Relaxed structures: WTi2C2Si

In WTi2C2Si, one Ti atom in 16 (site 3 of 4) was replaced by Mn or Zr. All runs used one cell of 48 atoms, in which the atoms and the lattice relaxed.

WTi2C2Si (P3m1), relaxed in PBEsol:
{"group": "P3m1", "cell": {"a": 3.037, "c": 17.62}, "sites": [["C", "1b", "1/3", "2/3", 0.5723], ["C", "1b", "1/3", "2/3", 0.9264], ["C", "1c", "2/3", "1/3", 0.0735], ["C", "1c", "2/3", "1/3", 0.4285], ["Si", "1a", 0, 0, 0.2519], ["Si", "1a", 0, 0, 0.7486], ["Ti", "1a", 0, 0, 0.5006], ["Ti", "1b", "1/3", "2/3", 0.1364], ["Ti", "1b", "1/3", "2/3", 0.3654], ["Ti", "1c", "2/3", "1/3", 0.6357], ["W", "1a", 0, 0, 0.0031], ["W", "1c", "2/3", "1/3", 0.8577]]}

WTi2C2Si (P3m1), relaxed in r2SCAN+rVV10:
{"group": "P3m1", "cell": {"a": 3.053, "c": 17.656}, "sites": [["C", "1b", "1/3", "2/3", 0.573], ["C", "1b", "1/3", "2/3", 0.926], ["C", "1c", "2/3", "1/3", 0.073], ["C", "1c", "2/3", "1/3", 0.4283], ["Si", "1a", 0, 0, 0.2515], ["Si", "1a", 0, 0, 0.7495], ["Ti", "1a", 0, 0, 0.5009], ["Ti", "1b", "1/3", "2/3", 0.1362], ["Ti", "1b", "1/3", "2/3", 0.365], ["Ti", "1c", "2/3", "1/3", 0.6366], ["W", "1a", 0, 0, 0.0027], ["W", "1c", "2/3", "1/3", 0.8572]]}

Mn substituting for Ti (site 3 of 4) in WTi2C2Si (P3m1), 1 in 16, spin-polarized, relaxed in r2SCAN:
{"group": "P3m1", "cell": {"a": 6.116, "c": 17.587}, "sites": [["C", "1a", 0, 0, 0.0709], ["C", "1a", 0, 0, 0.4284], ["C", "1c", "2/3", "1/3", 0.574], ["C", "1c", "2/3", "1/3", 0.918], ["C", "3d", 0, 0.5, 0.4282], ["C", "3d", 0.001, 0.5005, 0.0746], ["C", "3d", 0.166, 0.332, 0.5738], ["C", "3d", 0.1679, 0.3359, 0.9278], ["Mn", "1a", 0, 0, 0.6323], ["Si", "1b", "1/3", "2/3", 0.2505], ["Si", "1b", "1/3", "2/3", 0.7472], ["Si", "3d", 0.2952, 0.1476, 0.7469], ["Si", "3d", 0.3311, 0.1655, 0.2506], ["Ti", "1a", 0, 0, 0.8681], ["Ti", "1b", "1/3", "2/3", 0.501], ["Ti", "1c", "2/3", "1/3", 0.3638], ["Ti", "3d", 0.0027, 0.5013, 0.8594], ["Ti", "3d", 0.1666, 0.3333, 0.364], ["Ti", "3d", 0.3323, 0.1662, 0.5006], ["Ti", "3d", 0.5006, 0.0012, 0.6373], ["W", "1b", "1/3", "2/3", 0.996], ["W", "1c", "2/3", "1/3", 0.1436], ["W", "3d", 0.1663, 0.3327, 0.142], ["W", "3d", 0.357, 0.1785, 0.9968]]}

Mn substituting for Ti (site 3 of 4) in WTi2C2Si (P3m1), 1 in 16, spin-polarized, relaxed in PBEsol:
{"group": "P3m1", "cell": {"a": 6.065, "c": 17.506}, "sites": [["C", "1a", 0, 0, 0.0701], ["C", "1a", 0, 0, 0.4297], ["C", "1c", "2/3", "1/3", 0.5741], ["C", "1c", "2/3", "1/3", 0.9185], ["C", "3d", 0.0002, 0.5001, 0.4295], ["C", "3d", 0.0005, 0.5003, 0.0736], ["C", "3d", 0.1652, 0.3304, 0.5746], ["C", "3d", 0.1682, 0.3364, 0.9263], ["Mn", "1a", 0, 0, 0.6303], ["Si", "1b", "1/3", "2/3", 0.2517], ["Si", "1b", "1/3", "2/3", 0.7471], ["Si", "3d", 0.2914, 0.1457, 0.7454], ["Si", "3d", 0.3319, 0.166, 0.2519], ["Ti", "1a", 0, 0, 0.8669], ["Ti", "1b", "1/3", "2/3", 0.5028], ["Ti", "1c", "2/3", "1/3", 0.3656], ["Ti", "3d", 0.0021, 0.5011, 0.8585], ["Ti", "3d", 0.1667, 0.3334, 0.3654], ["Ti", "3d", 0.3319, 0.1659, 0.5016], ["Ti", "3d", 0.5011, 0.0023, 0.6378], ["W", "1b", "1/3", "2/3", 0.9956], ["W", "1c", "2/3", "1/3", 0.1428], ["W", "3d", 0.166, 0.332, 0.1415], ["W", "3d", 0.3513, 0.1757, 0.9956]]}

Mn substituting for Ti (site 3 of 4) in WTi2C2Si (P3m1), 1 in 16, spin-polarized, relaxed in r2SCAN+rVV10:
{"group": "P3m1", "cell": {"a": 6.102, "c": 17.562}, "sites": [["C", "1a", 0, 0, 0.0708], ["C", "1a", 0, 0, 0.4285], ["C", "1c", "2/3", "1/3", 0.5739], ["C", "1c", "2/3", "1/3", 0.918], ["C", "3d", 0.0001, 0.5, 0.4283], ["C", "3d", 0.0012, 0.5006, 0.0746], ["C", "3d", 0.1659, 0.3318, 0.5739], ["C", "3d", 0.1679, 0.3358, 0.9277], ["Mn", "1a", 0, 0, 0.6324], ["Si", "1b", "1/3", "2/3", 0.2506], ["Si", "1b", "1/3", "2/3", 0.7472], ["Si", "3d", 0.2958, 0.1479, 0.7468], ["Si", "3d", 0.3314, 0.1657, 0.2508], ["Ti", "1a", 0, 0, 0.8679], ["Ti", "1b", "1/3", "2/3", 0.5011], ["Ti", "1c", "2/3", "1/3", 0.3638], ["Ti", "3d", 0.0026, 0.5013, 0.8593], ["Ti", "3d", 0.1666, 0.3332, 0.364], ["Ti", "3d", 0.3324, 0.1662, 0.5006], ["Ti", "3d", 0.5007, 0.0013, 0.6375], ["W", "1b", "1/3", "2/3", 0.996], ["W", "1c", "2/3", "1/3", 0.1434], ["W", "3d", 0.1663, 0.3325, 0.1421], ["W", "3d", 0.3565, 0.1783, 0.9967]]}

Mn substituting for Ti (site 3 of 4) in WTi2C2Si (P3m1), 1 in 16, spin-polarized, relaxed in HSE06 (doubtful):
{"group": "P3m1", "cell": {"a": 6.086, "c": 17.619}, "sites": [["C", "1a", 0, 0, 0.0714], ["C", "1a", 0, 0, 0.4279], ["C", "1c", "2/3", "1/3", 0.5724], ["C", "1c", "2/3", "1/3", 0.9202], ["C", "3d", 0.0018, 0.5009, 0.0753], ["C", "3d", 0.1669, 0.3339, 0.9286], ["C", "3d", 0.1695, 0.3391, 0.5711], ["C", "3d", 0.5003, 0.0006, 0.4271], ["Mn", "1a", 0, 0, 0.6338], ["Si", "1b", "1/3", "2/3", 0.2505], ["Si", "1b", "1/3", "2/3", 0.7471], ["Si", "3d", 0.3166, 0.1583, 0.7487], ["Si", "3d", 0.3333, 0.1666, 0.2507], ["Ti", "1a", 0, 0, 0.8677], ["Ti", "1b", "1/3", "2/3", 0.4998], ["Ti", "1c", "2/3", "1/3", 0.3642], ["Ti", "3d", 0.0006, 0.5003, 0.6346], ["Ti", "3d", 0.0016, 0.5008, 0.8623], ["Ti", "3d", 0.1666, 0.3333, 0.3638], ["Ti", "3d", 0.3316, 0.1658, 0.4996], ["W", "1b", "1/3", "2/3", 0.9978], ["W", "1c", "2/3", "1/3", 0.1422], ["W", "3d", 0.1658, 0.3317, 0.1423], ["W", "3d", 0.3562, 0.1781, 0.9977]]}

Zr substituting for Ti (site 3 of 4) in WTi2C2Si (P3m1), 1 in 16, relaxed in r2SCAN:
{"group": "P3m1", "cell": {"a": 6.151, "c": 17.704}, "sites": [["C", "1a", 0, 0, 0.0795], ["C", "1a", 0, 0, 0.4253], ["C", "1c", "2/3", "1/3", 0.5694], ["C", "1c", "2/3", "1/3", 0.9339], ["C", "3d", 0.0003, 0.5001, 0.4252], ["C", "3d", 0.0029, 0.5015, 0.0736], ["C", "3d", 0.1659, 0.3317, 0.9265], ["C", "3d", 0.1696, 0.3391, 0.5691], ["Si", "1b", "1/3", "2/3", 0.2498], ["Si", "1b", "1/3", "2/3", 0.7487], ["Si", "3d", 0.3414, 0.1707, 0.2495], ["Si", "3d", 0.3703, 0.1852, 0.7513], ["Ti", "1a", 0, 0, 0.8596], ["Ti", "1b", "1/3", "2/3", 0.4968], ["Ti", "1c", "2/3", "1/3", 0.3634], ["Ti", "3d", 0.0008, 0.5004, 0.6321], ["Ti", "3d", 0.1667, 0.3333, 0.3618], ["Ti", "3d", 0.3328, 0.1664, 0.4974], ["Ti", "3d", 0.5006, 0.0011, 0.8678], ["W", "1b", "1/3", "2/3", 0.0002], ["W", "1c", "2/3", "1/3", 0.137], ["W", "3d", 0.1675, 0.335, 0.1448], ["W", "3d", 0.309, 0.1545, 0.9988], ["Zr", "1a", 0, 0, 0.6424]]}

Zr substituting for Ti (site 3 of 4) in WTi2C2Si (P3m1), 1 in 16, relaxed in PBEsol:
{"group": "P3m1", "cell": {"a": 6.101, "c": 17.656}, "sites": [["C", "1a", 0, 0, 0.0773], ["C", "1a", 0, 0, 0.4263], ["C", "1c", "2/3", "1/3", 0.5694], ["C", "1c", "2/3", "1/3", 0.9323], ["C", "3d", 0.0019, 0.5009, 0.0734], ["C", "3d", 0.1657, 0.3314, 0.9265], ["C", "3d", 0.1697, 0.3394, 0.5689], ["C", "3d", 0.5, 0.0001, 0.426], ["Si", "1b", "1/3", "2/3", 0.2508], ["Si", "1b", "1/3", "2/3", 0.7484], ["Si", "3d", 0.3375, 0.1688, 0.2507], ["Si", "3d", 0.3647, 0.1824, 0.751], ["Ti", "1a", 0, 0, 0.8607], ["Ti", "1b", "1/3", "2/3", 0.4971], ["Ti", "1c", "2/3", "1/3", 0.3637], ["Ti", "3d", 0.0008, 0.5004, 0.6323], ["Ti", "3d", 0.1666, 0.3331, 0.3629], ["Ti", "3d", 0.3332, 0.1666, 0.4978], ["Ti", "3d", 0.5004, 0.0009, 0.867], ["W", "1b", "1/3", "2/3", 0.9982], ["W", "1c", "2/3", "1/3", 0.1393], ["W", "3d", 0.1673, 0.3347, 0.1435], ["W", "3d", 0.3174, 0.1587, 0.9983], ["Zr", "1a", 0, 0, 0.6415]]}

Zr substituting for Ti (site 3 of 4) in WTi2C2Si (P3m1), 1 in 16, relaxed in r2SCAN+rVV10:
{"group": "P3m1", "cell": {"a": 6.139, "c": 17.679}, "sites": [["C", "1a", 0, 0, 0.0794], ["C", "1a", 0, 0, 0.4254], ["C", "1c", "2/3", "1/3", 0.5694], ["C", "1c", "2/3", "1/3", 0.9338], ["C", "3d", 0.0002, 0.5001, 0.4252], ["C", "3d", 0.0027, 0.5013, 0.0735], ["C", "3d", 0.1659, 0.3317, 0.9264], ["C", "3d", 0.1696, 0.3392, 0.5691], ["Si", "1b", "1/3", "2/3", 0.2499], ["Si", "1b", "1/3", "2/3", 0.7487], ["Si", "3d", 0.3409, 0.1705, 0.2497], ["Si", "3d", 0.3696, 0.1848, 0.7514], ["Ti", "1a", 0, 0, 0.8596], ["Ti", "1b", "1/3", "2/3", 0.4968], ["Ti", "1c", "2/3", "1/3", 0.3633], ["Ti", "3d", 0.0008, 0.5004, 0.6323], ["Ti", "3d", 0.1666, 0.3333, 0.3617], ["Ti", "3d", 0.3329, 0.1664, 0.4974], ["Ti", "3d", 0.5006, 0.0011, 0.8676], ["W", "1b", "1/3", "2/3", 0.9999], ["W", "1c", "2/3", "1/3", 0.1374], ["W", "3d", 0.1675, 0.335, 0.1447], ["W", "3d", 0.3098, 0.1549, 0.9988], ["Zr", "1a", 0, 0, 0.6425]]}

Zr substituting for Ti (site 3 of 4) in WTi2C2Si (P3m1), 1 in 16, relaxed in HSE06:
{"group": "P3m1", "cell": {"a": 6.118, "c": 17.645}, "sites": [["C", "1a", 0, 0, 0.0798], ["C", "1a", 0, 0, 0.4258], ["C", "1c", "2/3", "1/3", 0.5695], ["C", "1c", "2/3", "1/3", 0.9335], ["C", "3d", 0, 0.5, 0.4255], ["C", "3d", 0.0029, 0.5014, 0.0734], ["C", "3d", 0.1659, 0.3319, 0.926], ["C", "3d", 0.1699, 0.3398, 0.569], ["Si", "1b", "1/3", "2/3", 0.25], ["Si", "1b", "1/3", "2/3", 0.7486], ["Si", "3d", 0.3393, 0.1696, 0.2498], ["Si", "3d", 0.3669, 0.1835, 0.7513], ["Ti", "1a", 0, 0, 0.86], ["Ti", "1b", "1/3", "2/3", 0.4969], ["Ti", "1c", "2/3", "1/3", 0.3637], ["Ti", "3d", 0.0009, 0.5005, 0.632], ["Ti", "3d", 0.1666, 0.3333, 0.3624], ["Ti", "3d", 0.3329, 0.1665, 0.4975], ["Ti", "3d", 0.5006, 0.0012, 0.8678], ["W", "1b", "1/3", "2/3", 0.9993], ["W", "1c", "2/3", "1/3", 0.1367], ["W", "3d", 0.1677, 0.3354, 0.1445], ["W", "3d", 0.308, 0.154, 0.9989], ["Zr", "1a", 0, 0, 0.6419]]}
